Computed properties of Ba4CoNi3Ga8 (Cm)

Ba4CoNi3Ga8 was built from BaNiGa2 (Cmcm) by replacing 25% of the Ni by Co in an ordered pattern.

Method
The geometry is from r2SCAN (our DFT code, 500 eV cutoff) under symmetry constraints. Single-point runs followed with the hybrid HSE06 (our DFT code). Values from PBEsol (our DFT code) follow a separate relaxation.

Computing times, on virtual CPUs of a shared AMD EPYC server
Method | k-points | One run
r2SCAN (our DFT code) | 5×5×5 | 5.5 min on 2 CPUs
r2SCAN (GPAW) | 5×5×5 | not given
PBEsol (our DFT code) | 5×5×5 | 2.7 min on 1 CPU
r2SCAN+rVV10 (our DFT code) | 5×5×5 | 2 min on 2 CPUs
HSE06 (our DFT code) | 5×5×5 | 2.1 min on 12 CPUs
HISS (our DFT code) | 5×5×5 | 2.2 min on 12 CPUs
PBEsol+DMFT (w2dynamics) | 6×6×6 | not given
One run is the wall time to compute the 16-atom cell from scratch, at fixed geometry with those k-points, plus any analysis of its bands, orbitals and charges, which differs between methods. DMFT's k-points and times are for primitive cells, which can have fewer atoms, and one run covers its bands and all the iterations of its loop.

The properties listed below are for a state with no moment on Co or Ni. HSE06 tends to make a metal's bands too wide and its moments too large, so a GGA is often nearer to measurement. The density of states is a broadened average over interpolated bands, and can be 20% or more from the value at the Fermi level itself.

Structure
data_Ba4CoNi3Ga8
_symmetry_space_group_name_H-M 'Cm'
_symmetry_Int_Tables_number 8
_cell_length_a 8.172
_cell_length_b 14.18
_cell_length_c 6.372
_cell_angle_alpha 90
_cell_angle_beta 108.73
_cell_angle_gamma 90
loop_
_atom_site_label
_atom_site_fract_x
_atom_site_fract_y
_atom_site_fract_z
Co1 0.4855 0 0.4428
Ni1 0.9863 0 0.4457
Ni2 0.2633 0.2501 0.5531
Ga1 0.2177 0.4064 0.376
Ga2 0.2206 0.0936 0.3777
Ga3 0.0314 0.1564 0.6259
Ga4 0.0309 0.3457 0.6228
Ba1 0.8541 0 0.9166
Ba2 0.3555 0 0.9193
Ba3 0.3954 0.2499 0.0823

Properties
Property | Method and value
Formation energy (eV/atom) | r2SCAN gives −0.417, PBEsol gives −0.423
Volume per atom (Å³) | r2SCAN gives 21.85, PBEsol gives 21.08
Density of states within 0.4 eV of E_F (states/eV per atom) | r2SCAN gives 0.61, HSE06 gives 0.50, PBEsol gives 0.63

It has no band gap in r2SCAN. It has none in HSE06 or HISS either. Dynamical mean-field theory (PBEsol+DMFT in w2dynamics; U = 7.3 eV and J = 0.88 eV on Co d; U = 8.5 eV and J = 0.93 eV on Ni d) describes the paramagnet at 600 K. Such results depend on U and J. The paramagnet is a Fermi liquid. It has a mass enhancement of 1.2 and no large unscreened d moment.

Stability
At 0 K, the machine-learned potential PET-OMat-S finds no imaginary vibration in a supercell of 32 atoms.